Crystal record: TaWRe2N4 (Pmm2)

This crystal was modelled from TaWMo2P4 (Pmm2; itself made from MoP by substitution) by replacing P by N, then replacing Mo by Re.

The geometry is from PBE (VASP, 520 eV cutoff) under symmetry constraints. Values from the machine-learned potential PET-OMat-S follow a separate relaxation.

Computing times, on virtual CPUs of a shared server
Method | k-points | One run
PBE (VASP) | 12×6×7 | 3.5 min on 1 CPU
LAK (VASP) | 12×6×7 | 3.7 min on 2 CPUs
PET-OMat-S | n/a | under 1 s on 1 CPU
One run is the wall time to compute the 8-atom cell from scratch, at fixed geometry with those k-points, plus any analysis of its bands, orbitals and charges, which differs between methods.

A machine-learned potential finds that this structure, once disturbed, distorts and gains at least 78 meV per atom. The density of states is a broadened average over interpolated bands, and can be 20% or more from the value at the Fermi level itself.

Property | Method and value
Formation energy (eV/atom) | PBE gives 0.001, PET-OMat-S gives −0.062
Volume per atom (Å³) | PBE gives 10.52, PET-OMat-S gives 10.51
Density of states at E_F (states/eV per atom) | PBE gives 0.52

It has no band gap in PBE. Local-orbital PBE in the program SIESTA disagrees on the formation energy, giving −0.224 eV/atom.

At 0 K, PET-OMat-S finds it unstable, with imaginary vibration at the zone centre (down to 190i cm⁻¹).

The crystal is orthorhombic (Pmm2). Its primitive cell in POSCAR format:
TaWRe2N4
1.0
2.8798 0 0
0 5.8422 0
0 0 5.0015
N Re Ta W
4 2 1 1
Direct
0.5 0.2421 0.8368
0.5 0.7579 0.8368
0 0.2691 0.3224
0 0.7309 0.3224
0 0.5 0.979
0.5 0 0.532
0 0 0.0163
0.5 0.5 0.4876